Computed properties of Y2BiSbO7 (Imma)

Y2BiSbO7 was derived from Y2BiTaO7 (Imma; itself made from Tb2Ti2O7 by substitution) by replacing Ta by Sb.

Structure relaxed by PBE in the program Quantum ESPRESSO. Also run on that structure: the hybrid HSE06 (VASP). Relaxed separately: the machine-learned potential MACE-MPA-0.

Computing times, on virtual CPUs of a shared server
Method | k-points | One run
PBE (Quantum ESPRESSO) | 4×4×4 | 4.1 min on 16 CPUs
HSE06 (VASP) | 2×2×2 | not given
MACE-MPA-0 | n/a | 1 s on 1 CPU
One run is the wall time to compute the 22-atom cell from scratch, at fixed geometry with those k-points, plus any analysis of its bands, orbitals and charges, which differs between methods.

A machine-learned potential finds that this structure, once disturbed, distorts and gains at least 7 meV per atom. The HSE06 k-mesh misses a band edge, which was reached by a step of 0.14 eV along the PBE bands. Spin-orbit coupling is left out of the properties listed below, though the crystal holds Bi.

data_Y2BiSbO7
_symmetry_space_group_name_H-M 'Imma'
_symmetry_Int_Tables_number 74
_cell_length_a 7.506
_cell_length_b 7.658
_cell_length_c 10.827
_cell_angle_alpha 90
_cell_angle_beta 90
_cell_angle_gamma 90
loop_
_atom_site_label
_atom_site_fract_x
_atom_site_fract_y
_atom_site_fract_z
O1 0 0.75 0.1367
O2 0 0.25 0.445
O3 0 0.25 0.1221
O4 0.1986 0.0218 0.6228
Y1 0.25 0.25 0.75
Y2 0 0 0
Sb1 0 0 0.5
Bi1 0.25 0.25 0.25

Bi has 8 O at 2.33 to 2.82 Å; Sb has 6 O at 2.00 Å.

Band gap (eV): PBE gives 2.73, HSE06 gives 3.87
Formation energy (eV/atom): PBE gives −2.316, MACE-MPA-0 gives −2.536
Volume per atom (Å³): PBE gives 14.14, MACE-MPA-0 gives 14.20
Bulk modulus (GPa): MACE-MPA-0 gives 142

In PBE the gap is indirect; the valence edge is mainly O p; the conduction edge is mainly Sb s, O p and Y d.

At 0 K, MACE-MPA-0 finds it unstable, with imaginary vibration at the zone centre (down to 67i cm⁻¹).